Relaxed structures: CaAl2Si2

In CaAl2Si2, one Si atom in 12 was replaced by Ge, As or Pb. All runs used one cell of 30 atoms, in which the atoms and the lattice relaxed.

CaAl2Si2 (P63/mmc), relaxed in r2SCAN+SOC:
{"group": "P6_3/mmc", "cell": {"a": 4.141, "c": 14.244}, "sites": [["Al", "4f", "1/3", "2/3", 0.5649], ["Ca", "2b", 0, 0, 0.25], ["Si", "4f", "1/3", "2/3", 0.1161]]}

CaAl2Si2 (P63/mmc), relaxed in HISS:
{"group": "P6_3/mmc", "cell": {"a": 4.126, "c": 14.351}, "sites": [["Al", "4f", "1/3", "2/3", 0.5644], ["Ca", "2b", 0, 0, 0.25], ["Si", "4f", "1/3", "2/3", 0.1151]]}

CaAl2Si2 (P63/mmc), relaxed in HSE06:
{"group": "P6_3/mmc", "cell": {"a": 4.137, "c": 14.307}, "sites": [["Al", "4f", "1/3", "2/3", 0.0648], ["Ca", "2b", 0, 0, 0.25], ["Si", "4f", "1/3", "2/3", 0.6159]]}

Ge substituting for Si in CaAl2Si2 (P63/mmc), 1 in 12, relaxed in r2SCAN:
{"group": "P31m", "cell": {"a": 7.175, "c": 14.265}, "sites": [["Al", "1a", 0, 0, 0.065], ["Al", "1a", 0, 0, 0.4342], ["Al", "2b", "1/3", "2/3", 0.0649], ["Al", "2b", "1/3", "2/3", 0.4349], ["Al", "3c", 0, 0.3333, 0.9353], ["Al", "3c", 0, 0.3355, 0.5642], ["Ca", "3c", 0, 0.6659, 0.7503], ["Ca", "3c", 0, 0.6667, 0.2497], ["Ge", "1a", 0, 0, 0.6184], ["Si", "1a", 0, 0, 0.8845], ["Si", "2b", "1/3", "2/3", 0.616], ["Si", "2b", "1/3", "2/3", 0.8841], ["Si", "3c", 0, 0.3334, 0.3837], ["Si", "3c", 0, 0.3335, 0.1161]]}

Ge substituting for Si in CaAl2Si2 (P63/mmc), 1 in 12, relaxed in PBEsol:
{"group": "P31m", "cell": {"a": 7.169, "c": 13.969}, "sites": [["Al", "1a", 0, 0, 0.5677], ["Al", "1a", 0, 0, 0.9332], ["Al", "2b", "1/3", "2/3", 0.5668], ["Al", "2b", "1/3", "2/3", 0.9333], ["Al", "3c", 0, 0.6642, 0.4344], ["Al", "3c", 0, 0.6668, 0.0662], ["Ca", "3c", 0, 0.3332, 0.7504], ["Ca", "3c", 0, 0.3348, 0.2495], ["Ge", "1a", 0, 0, 0.3791], ["Si", "1a", 0, 0, 0.1181], ["Si", "2b", "1/3", "2/3", 0.1181], ["Si", "2b", "1/3", "2/3", 0.3816], ["Si", "3c", 0, 0.6666, 0.619], ["Si", "3c", 0, 0.6666, 0.8813]]}

Ge substituting for Si in CaAl2Si2 (P63/mmc), 1 in 12, relaxed in r2SCAN+SOC:
{"group": "P31m", "cell": {"a": 7.175, "c": 14.26}, "sites": [["Al", "1a", 0, 0, 0.5659], ["Al", "1a", 0, 0, 0.9349], ["Al", "2b", "1/3", "2/3", 0.5651], ["Al", "2b", "1/3", "2/3", 0.935], ["Al", "3c", 0, 0.6645, 0.4358], ["Al", "3c", 0, 0.6667, 0.0647], ["Ca", "3c", 0, 0.3333, 0.7503], ["Ca", "3c", 0, 0.3341, 0.2497], ["Ge", "1a", 0, 0, 0.3816], ["Si", "1a", 0, 0, 0.1155], ["Si", "2b", "1/3", "2/3", 0.1159], ["Si", "2b", "1/3", "2/3", 0.384], ["Si", "3c", 0, 0.6665, 0.8839], ["Si", "3c", 0, 0.6666, 0.6163]]}

Ge substituting for Si in CaAl2Si2 (P63/mmc), 1 in 12, relaxed in HISS:
{"group": "P31m", "cell": {"a": 7.151, "c": 14.368}, "sites": [["Al", "1a", 0, 0, 0.0645], ["Al", "1a", 0, 0, 0.4349], ["Al", "2b", "1/3", "2/3", 0.0644], ["Al", "2b", "1/3", "2/3", 0.4354], ["Al", "3c", 0, 0.3333, 0.9358], ["Al", "3c", 0, 0.3354, 0.5637], ["Ca", "3c", 0, 0.6657, 0.7503], ["Ca", "3c", 0, 0.6666, 0.2497], ["Ge", "1a", 0, 0, 0.6173], ["Si", "1a", 0, 0, 0.8855], ["Si", "2b", "1/3", "2/3", 0.6149], ["Si", "2b", "1/3", "2/3", 0.8851], ["Si", "3c", 0, 0.3334, 0.3846], ["Si", "3c", 0, 0.3335, 0.1152]]}

Ge substituting for Si in CaAl2Si2 (P63/mmc), 1 in 12, relaxed in HSE06:
{"group": "P31m", "cell": {"a": 7.171, "c": 14.323}, "sites": [["Al", "1a", 0, 0, 0.5657], ["Al", "1a", 0, 0, 0.9351], ["Al", "2b", "1/3", "2/3", 0.5651], ["Al", "2b", "1/3", "2/3", 0.9351], ["Al", "3c", 0, 0.6643, 0.4359], ["Al", "3c", 0, 0.6668, 0.0645], ["Ca", "3c", 0, 0.3333, 0.7504], ["Ca", "3c", 0, 0.3346, 0.2496], ["Ge", "1a", 0, 0, 0.3818], ["Si", "1a", 0, 0, 0.1153], ["Si", "2b", "1/3", "2/3", 0.1156], ["Si", "2b", "1/3", "2/3", 0.3843], ["Si", "3c", 0, 0.6665, 0.8841], ["Si", "3c", 0, 0.6666, 0.6162]]}

As substituting for Si in CaAl2Si2 (P63/mmc), 1 in 12, relaxed in r2SCAN:
{"group": "P31m", "cell": {"a": 7.184, "c": 14.208}, "sites": [["Al", "1a", 0, 0, 0.0654], ["Al", "1a", 0, 0, 0.43], ["Al", "2b", "1/3", "2/3", 0.0655], ["Al", "2b", "1/3", "2/3", 0.4347], ["Al", "3c", 0, 0.3335, 0.9357], ["Al", "3c", 0, 0.3424, 0.5622], ["As", "1a", 0, 0, 0.6139], ["Ca", "3c", 0, 0.6645, 0.7527], ["Ca", "3c", 0, 0.6658, 0.2493], ["Si", "1a", 0, 0, 0.8841], ["Si", "2b", "1/3", "2/3", 0.6165], ["Si", "2b", "1/3", "2/3", 0.8847], ["Si", "3c", 0, 0.3329, 0.3851], ["Si", "3c", 0, 0.3331, 0.1164]]}

As substituting for Si in CaAl2Si2 (P63/mmc), 1 in 12, relaxed in PBEsol:
{"group": "P31m", "cell": {"a": 7.178, "c": 13.921}, "sites": [["Al", "1a", 0, 0, 0.5712], ["Al", "1a", 0, 0, 0.9329], ["Al", "2b", "1/3", "2/3", 0.567], ["Al", "2b", "1/3", "2/3", 0.9327], ["Al", "3c", 0, 0.6576, 0.4363], ["Al", "3c", 0, 0.6665, 0.0659], ["As", "1a", 0, 0, 0.3844], ["Ca", "3c", 0, 0.3346, 0.7504], ["Ca", "3c", 0, 0.3346, 0.2478], ["Si", "1a", 0, 0, 0.1178], ["Si", "2b", "1/3", "2/3", 0.1177], ["Si", "2b", "1/3", "2/3", 0.3809], ["Si", "3c", 0, 0.6669, 0.6175], ["Si", "3c", 0, 0.6669, 0.8812]]}

As substituting for Si in CaAl2Si2 (P63/mmc), 1 in 12, relaxed in r2SCAN+SOC:
{"group": "P31m", "cell": {"a": 7.184, "c": 14.206}, "sites": [["Al", "1a", 0, 0, 0.0654], ["Al", "1a", 0, 0, 0.43], ["Al", "2b", "1/3", "2/3", 0.0656], ["Al", "2b", "1/3", "2/3", 0.4346], ["Al", "3c", 0, 0.3335, 0.9357], ["Al", "3c", 0, 0.3423, 0.5622], ["As", "1a", 0, 0, 0.6139], ["Ca", "3c", 0, 0.6645, 0.7527], ["Ca", "3c", 0, 0.6658, 0.2492], ["Si", "1a", 0, 0, 0.8841], ["Si", "2b", "1/3", "2/3", 0.6165], ["Si", "2b", "1/3", "2/3", 0.8847], ["Si", "3c", 0, 0.3329, 0.3851], ["Si", "3c", 0, 0.3331, 0.1163]]}

As substituting for Si in CaAl2Si2 (P63/mmc), 1 in 12, relaxed in HISS:
{"group": "P31m", "cell": {"a": 7.167, "c": 14.25}, "sites": [["Al", "1a", 0, 0, 0.0654], ["Al", "1a", 0, 0, 0.43], ["Al", "2b", "1/3", "2/3", 0.0655], ["Al", "2b", "1/3", "2/3", 0.4347], ["Al", "3c", 0, 0.3334, 0.9358], ["Al", "3c", 0, 0.342, 0.5621], ["As", "1a", 0, 0, 0.6128], ["Ca", "3c", 0, 0.6639, 0.7528], ["Ca", "3c", 0, 0.6659, 0.2493], ["Si", "1a", 0, 0, 0.8846], ["Si", "2b", "1/3", "2/3", 0.6156], ["Si", "2b", "1/3", "2/3", 0.8856], ["Si", "3c", 0, 0.3329, 0.3859], ["Si", "3c", 0, 0.3331, 0.1156]]}

As substituting for Si in CaAl2Si2 (P63/mmc), 1 in 12, relaxed in HSE06:
{"group": "P31m", "cell": {"a": 7.184, "c": 14.231}, "sites": [["Al", "1a", 0, 0, 0.0657], ["Al", "1a", 0, 0, 0.4299], ["Al", "2b", "1/3", "2/3", 0.0657], ["Al", "2b", "1/3", "2/3", 0.4344], ["Al", "3c", 0, 0.3334, 0.9356], ["Al", "3c", 0, 0.3422, 0.5622], ["As", "1a", 0, 0, 0.6136], ["Ca", "3c", 0, 0.6641, 0.7527], ["Ca", "3c", 0, 0.6659, 0.2494], ["Si", "1a", 0, 0, 0.8841], ["Si", "2b", "1/3", "2/3", 0.6163], ["Si", "2b", "1/3", "2/3", 0.8849], ["Si", "3c", 0, 0.3329, 0.3852], ["Si", "3c", 0, 0.3331, 0.1163]]}

Pb substituting for Si in CaAl2Si2 (P63/mmc), 1 in 12, relaxed in r2SCAN:
{"group": "P31m", "cell": {"a": 7.228, "c": 14.341}, "sites": [["Al", "1a", 0, 0, 0.5732], ["Al", "1a", 0, 0, 0.9341], ["Al", "2b", "1/3", "2/3", 0.5672], ["Al", "2b", "1/3", "2/3", 0.933], ["Al", "3c", 0, 0.6468, 0.4399], ["Al", "3c", 0, 0.6688, 0.0632], ["Ca", "3c", 0, 0.3328, 0.7519], ["Ca", "3c", 0, 0.3499, 0.2454], ["Pb", "1a", 0, 0, 0.3735], ["Si", "1a", 0, 0, 0.1144], ["Si", "2b", "1/3", "2/3", 0.1122], ["Si", "2b", "1/3", "2/3", 0.3853], ["Si", "3c", 0, 0.665, 0.6189], ["Si", "3c", 0, 0.6667, 0.8838]]}

Pb substituting for Si in CaAl2Si2 (P63/mmc), 1 in 12, relaxed in PBEsol:
{"group": "P31m", "cell": {"a": 7.218, "c": 14.063}, "sites": [["Al", "1a", 0, 0, 0.5757], ["Al", "1a", 0, 0, 0.9326], ["Al", "2b", "1/3", "2/3", 0.569], ["Al", "2b", "1/3", "2/3", 0.9308], ["Al", "3c", 0, 0.6465, 0.4393], ["Al", "3c", 0, 0.6697, 0.0642], ["Ca", "3c", 0, 0.3325, 0.7522], ["Ca", "3c", 0, 0.3532, 0.2448], ["Pb", "1a", 0, 0, 0.3705], ["Si", "1a", 0, 0, 0.1187], ["Si", "2b", "1/3", "2/3", 0.1131], ["Si", "2b", "1/3", "2/3", 0.3831], ["Si", "3c", 0, 0.6654, 0.6217], ["Si", "3c", 0, 0.6675, 0.8813]]}

Pb substituting for Si in CaAl2Si2 (P63/mmc), 1 in 12, relaxed in r2SCAN+SOC:
{"group": "P31m", "cell": {"a": 7.227, "c": 14.337}, "sites": [["Al", "1a", 0, 0, 0.0659], ["Al", "1a", 0, 0, 0.4265], ["Al", "2b", "1/3", "2/3", 0.067], ["Al", "2b", "1/3", "2/3", 0.4328], ["Al", "3c", 0, 0.3313, 0.9368], ["Al", "3c", 0, 0.3529, 0.5602], ["Ca", "3c", 0, 0.6509, 0.7546], ["Ca", "3c", 0, 0.6672, 0.248], ["Pb", "1a", 0, 0, 0.6262], ["Si", "1a", 0, 0, 0.8856], ["Si", "2b", "1/3", "2/3", 0.6147], ["Si", "2b", "1/3", "2/3", 0.8878], ["Si", "3c", 0, 0.3333, 0.1161], ["Si", "3c", 0, 0.3348, 0.3813]]}

Pb substituting for Si in CaAl2Si2 (P63/mmc), 1 in 12, relaxed in HISS:
{"group": "P31m", "cell": {"a": 7.202, "c": 14.46}, "sites": [["Al", "1a", 0, 0, 0.0651], ["Al", "1a", 0, 0, 0.4282], ["Al", "2b", "1/3", "2/3", 0.0663], ["Al", "2b", "1/3", "2/3", 0.4332], ["Al", "3c", 0, 0.3314, 0.9374], ["Al", "3c", 0, 0.3527, 0.5599], ["Ca", "3c", 0, 0.6508, 0.7543], ["Ca", "3c", 0, 0.6667, 0.2482], ["Pb", "1a", 0, 0, 0.6247], ["Si", "1a", 0, 0, 0.8871], ["Si", "2b", "1/3", "2/3", 0.6136], ["Si", "2b", "1/3", "2/3", 0.8885], ["Si", "3c", 0, 0.3334, 0.1152], ["Si", "3c", 0, 0.3351, 0.3823]]}

Pb substituting for Si in CaAl2Si2 (P63/mmc), 1 in 12, relaxed in HSE06:
{"group": "P31m", "cell": {"a": 7.22, "c": 14.418}, "sites": [["Al", "1a", 0, 0, 0.5724], ["Al", "1a", 0, 0, 0.9347], ["Al", "2b", "1/3", "2/3", 0.5672], ["Al", "2b", "1/3", "2/3", 0.9332], ["Al", "3c", 0, 0.647, 0.44], ["Al", "3c", 0, 0.6689, 0.0629], ["Ca", "3c", 0, 0.333, 0.7519], ["Ca", "3c", 0, 0.3503, 0.2454], ["Pb", "1a", 0, 0, 0.374], ["Si", "1a", 0, 0, 0.1141], ["Si", "2b", "1/3", "2/3", 0.1119], ["Si", "2b", "1/3", "2/3", 0.3856], ["Si", "3c", 0, 0.6649, 0.6187], ["Si", "3c", 0, 0.6667, 0.8841]]}
